Sc2MoO6 (I-42m)

Sc2MoO6 was built from La2MoO6 (I-42m) by replacing La by Sc.

We optimised the atoms and lattice with plane-wave PBEsol in VASP, keeping the symmetry. We then ran G0W0@HSE06 (VASP) on the result. For comparison we relaxed it with the machine-learned potential PET-OMat-S.

Computing times, on virtual CPUs of a shared Intel Xeon server
Method | k-points | One run
PBEsol (VASP) | 9×9×9 | not given
r2SCAN (GPAW) | 9×9×9 | 24 min on 8 CPUs
rMS-RPBEl (VASP) | 9×9×9 | not given
B3PW91 (VASP) | 5×5×5 | not given
HSE06 (VASP) | 8×8×8 | not given
G0W0@HSE06 (VASP) | 4×4×4 | not given
evGW0@r2SCAN (VASP) | 4×4×4 | not given
RPA@r2SCAN (VASP) | n/a | not given
G0W0+BSE (VASP) | 6×6×6 | not given
PET-OMat-S | n/a | under 1 s on 1 CPU
One run is the wall time to compute the 9-atom cell from scratch, at fixed geometry with those k-points, plus any analysis of its bands, orbitals and charges, which differs between methods. HSE06 (VASP) takes its exact exchange from every second k-point along each axis. The time of a method with +BSE in its name includes its semilocal bands and screening, but not the run whose gap it borrows. The RPA's time for a cell covers about twenty starts of its program, on the primitive cell and several k-meshes, which count as one run.

The G0W0@HSE06 gap is rough, as its basis and k-mesh aren't fully converged.

The crystal is tetragonal (I-42m). Its primitive cell in fractional coordinates:
a, b, c = 3.858, 3.858, 7.763 Å; α, β, γ = 104.39°, 75.61°, 90°
O 0.25 0.25 0.5
O 0.75 0.75 0.5
O 0.3297 0.6703 0.8491
O 0.1788 0.3297 0.1509
O 0.8212 0.1788 0.8491
O 0.6703 0.8212 0.1509
Mo 0 0 0
Sc 0.3111 0.6889 0.3777
Sc 0.6889 0.3111 0.6223

Sc has 6 O at 2.12 Å; Mo has 4 O at 1.77 Å.

Property | Method and value
Band gap (eV) | PBEsol gives 3.06, G0W0@HSE06 gives 5.27
Formation energy (eV/atom) | PBEsol gives −2.890
Volume per atom (Å³) | PBEsol gives 12.02, PET-OMat-S gives 12.41
Bulk modulus (GPa) | PET-OMat-S gives 142
Harmonic-mean electron mass (m_e) | PBEsol gives 2.453
Harmonic-mean hole mass (m_e) | PBEsol gives 1.89

In PBEsol the gap is indirect; the valence edge is mainly O p; the conduction edge is mainly Mo d. The self-consistent evGW0@r2SCAN in the program VASP gives a band gap of 5.17 eV. Excitons were added by the Bethe-Salpeter equation (G0W0+BSE, in VASP), on PBEsol bands moved rigidly to the gap of G0W0@HSE06. In tests, such excitons' binding energies lay up to 35% above those of published calculations. The ions are held still. In a polar crystal their screening weakens the real binding, at times severalfold if it is well under 1 eV. The equation's k-mesh and limited bands can put its refractive index 5% off, or 10% near the absorption edge. Too narrow a borrowed gap puts the excitons too low by as much, and an index too high. In G0W0+BSE, the lowest direct exciton's binding energy is 0.98 eV, the lowest bright exciton's energy is 4.96 eV and the mean refractive index at 589 nm is 2.18. The binding energy counts from the smallest direct gap, and that exciton is dark or weak.

At 0 K, local-orbital WC in the program SIESTA finds no imaginary vibration at the zone centre, though PET-OMat-S finds a vibration that is very soft or unstable. The RPA's numerical error is about 5 meV per atom in a crystal with a clear gap and 15 in one without, or at times three times that, so it doesn't resolve smaller differences. In RPA@r2SCAN (VASP), at the PBEsol geometry and so with some strain energy, this crystal's formation energy from the elements is −2.943 eV/atom.